V6Ni16As7 (Fm-3m)

The starting structure is that of Mn6Ni16As7 (Fm-3m), with Mn replaced by V.

Method
VASP relaxed the atoms and the lattice in PBE, with PBE PAW potentials (V_pv, Ni_pv, As), a 520 eV cutoff, Gaussian smearing of 0.1 eV and 4×4×4 k-points along the computed cell's own vectors. The spins are collinear and spin–orbit coupling is left out, so no moment has an orbital part. An atom's moment is the part within a sphere round it, so the atoms' moments needn't add up to the cell's. In a test, such moments on V to Ni lay typically 0.2 to 0.4 μB from measured ordered moments. In a test, a search of spin orders like the one below ended with antiparallel spins for three in four known antiferromagnets, and with parallel ones for seven in eight ferromagnets.

Computing times, on virtual CPUs of a shared Intel Xeon server
Method | k-points | Work | Runs | Total CPU time
PBE (VASP) | 4×4×4 | 1 cell of 29 atoms, relaxed | 6 | 8.1 h
A total includes any relaxation, mostly from another method's geometry, and further runs for band edges, spin states, other properties or references, whose cells and meshes can differ.

A machine-learned potential finds that the relaxed structure, once disturbed, distorts and gains about 8 meV per atom or more. The PBE formation energy is against the pure elements, each relaxed by the same method, and has no fitted corrections. In a test on known compounds, such values lay typically 0.05 eV per atom from measured enthalpies, and over 0.18 in one case of ten. It doesn't show whether the crystal is stable against other compounds.

Structure
The crystal is cubic, Fm-3m (No. 225), with a = 11.292 Å. These and the sites are of the conventional cell, and the computed one has 29 atoms.

Element | Site | Position | Spin moment in PBE (μB)
V | 24e | 0, 0, 0.1752 | 1.29
Ni | 32f | 0.1172, 0.1172, 0.3828 | 0.06
Ni | 32f | 0.1654, 0.1654, 0.1654 | 0.20
As | 24d | 0, 1/4, 1/4 | −0.02
As | 4b | 0, 0, 1/2 | −0.01

Results
Net spin moment of the 29-atom cell: PBE gives 10.58 μB
Formation energy: PBE gives −0.230 eV/atom
Volume: PBE gives 12.41 Å³ per atom

In PBE the state given has parallel spins, and no gap or one of under 0.1 eV. Its spins started with sizes of 2.5 μB on V and 1.5 μB on Ni. The crystal was first relaxed from a start with parallel spins, and two other patterns of signs were then tried at that geometry. The first state is the one given. The nearest other had antiparallel spins that don't cancel, with a net moment of 6.62 μB for this cell, and lay 23 meV per atom of V above it. An order that wasn't tried may lie lower. The relaxation kept the symmetry of the atoms and their starting spins. Any distortions of under 0.02 Å were then averaged out.